Relaxed structures: Ag

Films of Ag with (0001) faces were cut to different thicknesses. Each has the bulk's composition, and bare surfaces. The in-plane lattice was held at the bulk's, and all atoms relaxed.

The (0001) surface of Ag (R-3m), 4.7 Å film, relaxed in PBEsol (VASP):
2
Lattice="2.8701 0 0 -1.435 2.4856 0 0 0 15.3353" pbc="T T F"
Ag 0 0 6.49
Ag 1.435 0.829 8.846

The (0001) surface of Ag (R-3m), 7.0 Å film, relaxed in PBEsol (VASP):
3
Lattice="2.8701 0 0 -1.435 2.4856 0 0 0 17.6706" pbc="T T F"
Ag 0 0 6.518
Ag 1.435 0.829 8.835
Ag 0 1.657 11.153

The (0001) surface of Ag (R-3m), 14.0 Å film, relaxed in PBEsol (VASP):
6
Lattice="2.8701 0 0 -1.435 2.4856 0 0 0 24.6815" pbc="T T F"
Ag 0 0 6.529
Ag 1.435 0.829 8.847
Ag 0 1.657 11.175
Ag 1.435 0.829 13.507
Ag 0 1.657 15.834
Ag 0 0 18.153

The (0001) surface of Ag (R-3m), 21.0 Å film, relaxed in PBEsol (VASP):
9
Lattice="2.8701 0 0 -1.435 2.4856 0 0 0 31.6925" pbc="T T F"
Ag 0 0 6.533
Ag 1.435 0.829 8.854
Ag 0 1.657 11.177
Ag 1.435 0.829 13.513
Ag 0 1.657 15.846
Ag 0 0 18.18
Ag 0 1.657 20.516
Ag 0 0 22.838
Ag 1.435 0.829 25.16
